Relaxed structures: AcSCl

Films of AcSCl with (110) faces were cut to different thicknesses. Each has the bulk's composition, and bare surfaces. The in-plane lattice was held at the bulk's, and all atoms relaxed.

AcSCl (F-43m), relaxed in HSE06:
{"group": "F-43m", "cell": {"a": 7.04}, "sites": [["Ac", "4a", 0, 0, 0], ["Cl", "4d", 0.25, 0.25, 0.75], ["S", "4c", 0.25, 0.25, 0.25]]}

AcSCl (F-43m), relaxed in PBEsol:
{"group": "F-43m", "cell": {"a": 6.958}, "sites": [["Ac", "4a", 0, 0, 0], ["Cl", "4d", 0.25, 0.25, 0.75], ["S", "4c", 0.25, 0.25, 0.25]]}

AcSCl (F-43m), relaxed in r2SCAN+rVV10:
{"group": "F-43m", "cell": {"a": 7.026}, "sites": [["Ac", "4a", 0, 0, 0], ["Cl", "4d", 0.25, 0.25, 0.75], ["S", "4c", 0.25, 0.25, 0.25]]}

The (110) surface of AcSCl (F-43m), 7.4 Å film, relaxed in HSE06:
9
Lattice="7.04 0 0 0 4.978 0 0 0 17.9197" pbc="T T F"
Cl 1.734 0 6.187
S 5.15 0 6.649
Ac 3.584 2.489 6.675
Ac 0.015 0 8.96
S 1.808 2.489 8.96
Cl 5.403 2.489 8.96
Ac 3.584 2.489 11.244
S 5.15 0 11.271
Cl 1.734 0 11.732

The (110) surface of AcSCl (F-43m), 7.4 Å film, relaxed in PBEsol:
9
Lattice="6.9576 0 0 0 4.9197 0 0 0 17.9197" pbc="T T F"
Cl 1.706 0 6.251
S 5.101 0 6.661
Ac 3.539 2.46 6.697
Ac 0.024 0 8.96
S 1.781 2.46 8.96
Cl 5.332 2.46 8.96
Ac 3.539 2.46 11.223
S 5.101 0 11.259
Cl 1.706 0 11.669

The (110) surface of AcSCl (F-43m), 7.4 Å film, relaxed in r2SCAN:
9
Lattice="7.0593 0 0 0 4.9917 0 0 0 17.9197" pbc="T T F"
Cl 1.729 0 6.194
S 5.164 0 6.64
Ac 3.594 2.496 6.666
Ac 0.022 0 8.96
S 1.82 2.496 8.96
Cl 5.421 2.496 8.96
S 5.164 0 11.28
Ac 3.594 2.496 11.253
Cl 1.729 0 11.726

The (110) surface of AcSCl (F-43m), 7.4 Å film, relaxed in r2SCAN+rVV10:
9
Lattice="7.0259 0 0 0 4.9681 0 0 0 17.9197" pbc="T T F"
Cl 1.714 0 6.206
S 5.149 0 6.636
Ac 3.576 2.484 6.667
Ac 0.027 0 8.96
S 1.811 2.484 8.96
Cl 5.39 2.484 8.96
S 5.149 0 11.283
Ac 3.576 2.484 11.253
Cl 1.714 0 11.713

The (110) surface of AcSCl (F-43m), 12.3 Å film, relaxed in HSE06:
15
Lattice="7.04 0 0 0 4.978 0 0 0 22.8393" pbc="T T F"
Cl 1.695 0 6.157
S 5.11 0 6.603
Ac 3.556 2.489 6.695
Ac 0.026 0 8.817
S 1.789 2.489 8.945
Cl 5.363 2.489 8.99
Cl 1.781 0 11.42
S 5.328 0 11.42
Ac 3.573 2.489 11.42
Cl 5.363 2.489 13.849
S 1.789 2.489 13.895
Ac 0.026 0 14.022
Ac 3.556 2.489 16.144
S 5.11 0 16.236
Cl 1.695 0 16.682

The (110) surface of AcSCl (F-43m), 12.3 Å film, relaxed in PBEsol:
15
Lattice="6.9576 0 0 0 4.9197 0 0 0 22.8393" pbc="T T F"
Cl 1.673 0 6.237
S 5.062 0 6.644
Ac 3.509 2.46 6.743
Ac 0.027 0 8.852
S 1.763 2.46 8.982
Cl 5.295 2.46 9.014
Cl 1.762 0 11.42
S 5.272 0 11.42
Ac 3.53 2.46 11.42
Cl 5.295 2.46 13.825
S 1.763 2.46 13.858
Ac 0.027 0 13.987
Ac 3.509 2.46 16.096
S 5.062 0 16.196
Cl 1.673 0 16.602

The (110) surface of AcSCl (F-43m), 12.3 Å film, relaxed in r2SCAN:
15
Lattice="7.0593 0 0 0 4.9917 0 0 0 22.8393" pbc="T T F"
Cl 1.693 0 6.147
S 5.125 0 6.59
Ac 3.563 2.496 6.678
Ac 0.028 0 8.812
S 1.797 2.496 8.938
Cl 5.379 2.496 8.982
Cl 1.786 0 11.42
S 5.343 0 11.42
Ac 3.585 2.496 11.42
S 1.797 2.496 13.902
Cl 5.379 2.496 13.857
Ac 0.028 0 14.027
S 5.125 0 16.249
Ac 3.563 2.496 16.161
Cl 1.693 0 16.693

The (110) surface of AcSCl (F-43m), 12.3 Å film, relaxed in r2SCAN+rVV10:
15
Lattice="7.0259 0 0 0 4.9681 0 0 0 22.8393" pbc="T T F"
Cl 1.68 0 6.166
S 5.108 0 6.598
Ac 3.543 2.484 6.688
Ac 0.029 0 8.826
S 1.788 2.484 8.951
Cl 5.35 2.484 8.99
Cl 1.779 0 11.42
S 5.323 0 11.42
Ac 3.569 2.484 11.42
Cl 5.35 2.484 13.849
S 1.788 2.484 13.889
Ac 0.029 0 14.013
S 5.108 0 16.242
Ac 3.543 2.484 16.152
Cl 1.68 0 16.673

The (110) surface of AcSCl (F-43m), 17.2 Å film, relaxed in HSE06:
21
Lattice="7.04 0 0 0 4.978 0 0 0 27.759" pbc="T T F"
Cl 1.68 0 6.127
S 5.094 0 6.565
Ac 3.541 2.489 6.676
Ac 0.013 0 8.765
S 1.773 2.489 8.922
Cl 5.346 2.489 8.97
Cl 1.779 0 11.36
S 5.315 0 11.386
Ac 3.559 2.489 11.435
Ac 0.037 0 13.879
S 1.796 2.489 13.879
Cl 5.328 2.489 13.879
Ac 3.559 2.489 16.324
Cl 1.779 0 16.399
S 5.315 0 16.373
S 1.773 2.489 18.837
Cl 5.346 2.489 18.789
Ac 0.013 0 18.994
Ac 3.541 2.489 21.082
S 5.094 0 21.194
Cl 1.68 0 21.632

The (110) surface of AcSCl (F-43m), 17.2 Å film, relaxed in PBEsol:
21
Lattice="6.9576 0 0 0 4.9197 0 0 0 27.759" pbc="T T F"
Cl 1.659 0 6.236
S 5.046 0 6.636
Ac 3.494 2.46 6.754
Ac 0.013 0 8.831
S 1.749 2.46 8.99
Cl 5.278 2.46 9.024
Cl 1.759 0 11.39
S 5.256 0 11.411
Ac 3.517 2.46 11.462
Ac 0.037 0 13.879
S 1.772 2.46 13.879
Cl 5.266 2.46 13.879
S 5.256 0 16.348
Ac 3.517 2.46 16.297
Cl 1.759 0 16.369
Cl 5.278 2.46 18.735
S 1.749 2.46 18.769
Ac 0.013 0 18.928
Ac 3.494 2.46 21.005
S 5.046 0 21.123
Cl 1.659 0 21.523

The (110) surface of AcSCl (F-43m), 17.2 Å film, relaxed in r2SCAN:
21
Lattice="7.0593 0 0 0 4.9917 0 0 0 27.759" pbc="T T F"
Cl 1.677 0 6.109
S 5.108 0 6.545
Ac 3.548 2.496 6.652
Ac 0.014 0 8.753
S 1.781 2.496 8.907
Cl 5.361 2.496 8.956
Cl 1.784 0 11.352
S 5.33 0 11.38
Ac 3.57 2.496 11.427
Ac 0.038 0 13.879
S 1.802 2.496 13.879
Cl 5.345 2.496 13.879
Ac 3.57 2.496 16.332
Cl 1.784 0 16.407
S 5.33 0 16.379
Cl 5.361 2.496 18.803
S 1.781 2.496 18.852
Ac 0.014 0 19.006
Ac 3.548 2.496 21.107
S 5.108 0 21.214
Cl 1.677 0 21.65

The (110) surface of AcSCl (F-43m), 17.2 Å film, relaxed in r2SCAN+rVV10:
21
Lattice="7.0259 0 0 0 4.9681 0 0 0 27.759" pbc="T T F"
Cl 1.664 0 6.14
S 5.091 0 6.565
Ac 3.527 2.484 6.673
Ac 0.015 0 8.78
S 1.772 2.484 8.933
Cl 5.332 2.484 8.975
Cl 1.777 0 11.364
S 5.309 0 11.389
Ac 3.554 2.484 11.436
Ac 0.04 0 13.879
S 1.794 2.484 13.879
Cl 5.32 2.484 13.879
Ac 3.554 2.484 16.323
Cl 1.777 0 16.395
S 5.309 0 16.37
S 1.772 2.484 18.826
Cl 5.332 2.484 18.784
Ac 0.015 0 18.979
Ac 3.527 2.484 21.085
S 5.091 0 21.193
Cl 1.664 0 21.619

The (110) surface of AcSCl (F-43m), 22.1 Å film, relaxed in HSE06:
27
Lattice="7.04 0 0 0 4.978 0 0 0 32.6786" pbc="T T F"
Cl 1.671 0 6.098
S 5.085 0 6.535
Ac 3.532 2.489 6.65
Ac 0.005 0 8.731
S 1.764 2.489 8.895
Cl 5.337 2.489 8.943
Cl 1.773 0 11.326
S 5.306 0 11.354
Ac 3.55 2.489 11.415
Ac 0.029 0 13.829
S 1.789 2.489 13.856
Cl 5.317 2.489 13.86
Cl 1.784 0 16.339
S 5.31 0 16.339
Ac 3.55 2.489 16.339
Ac 0.029 0 18.85
S 1.789 2.489 18.822
Cl 5.317 2.489 18.818
S 5.306 0 21.325
Ac 3.55 2.489 21.263
Cl 1.773 0 21.353
Cl 5.337 2.489 23.735
S 1.764 2.489 23.784
Ac 0.005 0 23.948
Ac 3.532 2.489 26.029
S 5.085 0 26.144
Cl 1.671 0 26.581

The (110) surface of AcSCl (F-43m), 22.1 Å film, relaxed in PBEsol:
27
Lattice="6.9576 0 0 0 4.9197 0 0 0 32.6786" pbc="T T F"
Cl 1.652 0 6.235
S 5.038 0 6.633
Ac 3.486 2.46 6.756
Ac 0.005 0 8.826
S 1.74 2.46 8.992
Cl 5.269 2.46 9.026
Cl 1.753 0 11.386
S 5.247 0 11.407
Ac 3.508 2.46 11.471
Ac 0.029 0 13.859
S 1.766 2.46 13.887
Cl 5.254 2.46 13.889
Cl 1.763 0 16.339
S 5.249 0 16.339
Ac 3.508 2.46 16.339
Ac 0.029 0 18.82
S 1.766 2.46 18.792
Cl 5.254 2.46 18.789
Ac 3.508 2.46 21.208
Cl 1.753 0 21.293
S 5.247 0 21.272
S 1.74 2.46 23.687
Cl 5.269 2.46 23.653
Ac 0.005 0 23.853
Ac 3.486 2.46 25.923
S 5.038 0 26.045
Cl 1.652 0 26.444

The (110) surface of AcSCl (F-43m), 22.1 Å film, relaxed in r2SCAN:
27
Lattice="7.0593 0 0 0 4.9917 0 0 0 32.6786" pbc="T T F"
Cl 1.669 0 6.072
S 5.099 0 6.507
Ac 3.539 2.496 6.618
Ac 0.006 0 8.712
S 1.771 2.496 8.873
Cl 5.351 2.496 8.922
Cl 1.778 0 11.311
S 5.321 0 11.34
Ac 3.561 2.496 11.4
Ac 0.03 0 13.822
S 1.795 2.496 13.849
Cl 5.332 2.496 13.854
Cl 1.79 0 16.339
S 5.326 0 16.339
Ac 3.561 2.496 16.339
S 1.795 2.496 18.83
Cl 5.332 2.496 18.825
Ac 0.03 0 18.857
S 5.321 0 21.338
Ac 3.561 2.496 21.278
Cl 1.778 0 21.367
S 1.771 2.496 23.806
Cl 5.351 2.496 23.757
Ac 0.006 0 23.967
Ac 3.539 2.496 26.061
S 5.099 0 26.171
Cl 1.669 0 26.606

The (110) surface of AcSCl (F-43m), 22.1 Å film, relaxed in r2SCAN+rVV10:
27
Lattice="7.0259 0 0 0 4.9681 0 0 0 32.6786" pbc="T T F"
Cl 1.655 0 6.115
S 5.082 0 6.539
Ac 3.518 2.484 6.651
Ac 0.006 0 8.751
S 1.763 2.484 8.91
Cl 5.322 2.484 8.953
Cl 1.77 0 11.335
S 5.299 0 11.361
Ac 3.545 2.484 11.421
Ac 0.031 0 13.835
S 1.786 2.484 13.861
Cl 5.307 2.484 13.865
Cl 1.783 0 16.339
S 5.302 0 16.339
Ac 3.545 2.484 16.339
Ac 0.031 0 18.844
S 1.786 2.484 18.818
Cl 5.307 2.484 18.814
Cl 1.77 0 21.344
S 5.299 0 21.317
Ac 3.545 2.484 21.258
Cl 5.322 2.484 23.725
S 1.763 2.484 23.768
Ac 0.006 0 23.927
Ac 3.518 2.484 26.027
S 5.082 0 26.139
Cl 1.655 0 26.564
